Relaxed structures: Hf3ZrFe4

Shear strain was applied to Hf3ZrFe4 between [110] and [001]. The strain is the decrease of the right angle between them, in hundredths of a radian. Only the atoms relaxed in the strained cells.

Hf3ZrFe4 (P4/mmm), +1.12% shear strain between [110] and [001], relaxed in r2SCAN (VASP):
{"group": "C2/m", "cell": {"a": 4.42, "b": 4.42, "c": 12.509, "beta": 90.64}, "sites": [["Fe", "4i", 0.0002, 0.5, 0.1242], ["Fe", "4i", 0.0005, 0.5, 0.3725], ["Hf", "2a", 0, 0, 0], ["Hf", "4i", 0.0004, 0, 0.2489], ["Zr", "2c", 0, 0, 0.5]]}

Hf3ZrFe4 (P4/mmm), +1.12% shear strain between [110] and [001], relaxed in PBEsol (VASP):
{"group": "C2/m", "cell": {"a": 4.383, "b": 4.383, "c": 12.404, "beta": 90.64}, "sites": [["Fe", "4i", 0.0003, 0.5, 0.1244], ["Fe", "4i", 0.0006, 0.5, 0.3729], ["Hf", "2a", 0, 0, 0], ["Hf", "4i", 0.0005, 0, 0.2491], ["Zr", "2c", 0, 0, 0.5]]}

Hf3ZrFe4 (P4/mmm), +2.25% shear strain between [110] and [001], relaxed in r2SCAN (VASP):
{"group": "C2/m", "cell": {"a": 4.42, "b": 4.42, "c": 12.509, "beta": 91.29}, "sites": [["Fe", "4i", 0.0004, 0.5, 0.1242], ["Fe", "4i", 0.0009, 0.5, 0.3725], ["Hf", "2a", 0, 0, 0], ["Hf", "4i", 0.0009, 0, 0.2489], ["Zr", "2c", 0, 0, 0.5]]}

Hf3ZrFe4 (P4/mmm), +2.25% shear strain between [110] and [001], relaxed in PBEsol (VASP):
{"group": "C2/m", "cell": {"a": 4.384, "b": 4.383, "c": 12.405, "beta": 91.29}, "sites": [["Fe", "4i", 0.0005, 0.5, 0.1244], ["Fe", "4i", 0.0011, 0.5, 0.3729], ["Hf", "2a", 0, 0, 0], ["Hf", "4i", 0.001, 0, 0.2491], ["Zr", "2c", 0, 0, 0.5]]}

Hf3ZrFe4 (P4/mmm), +3.38% shear strain between [110] and [001], relaxed in r2SCAN (VASP):
{"group": "C2/m", "cell": {"a": 4.421, "b": 4.42, "c": 12.51, "beta": 91.94}, "sites": [["Fe", "4i", 0.0007, 0.5, 0.1242], ["Fe", "4i", 0.0014, 0.5, 0.3725], ["Hf", "2a", 0, 0, 0], ["Hf", "4i", 0.0013, 0, 0.2489], ["Zr", "2c", 0, 0, 0.5]]}

Hf3ZrFe4 (P4/mmm), +3.38% shear strain between [110] and [001], relaxed in PBEsol (VASP):
{"group": "C2/m", "cell": {"a": 4.384, "b": 4.383, "c": 12.406, "beta": 91.94}, "sites": [["Fe", "4i", 0.0008, 0.5, 0.1244], ["Fe", "4i", 0.0017, 0.5, 0.3729], ["Hf", "2a", 0, 0, 0], ["Hf", "4i", 0.0015, 0, 0.2491], ["Zr", "2c", 0, 0, 0.5]]}
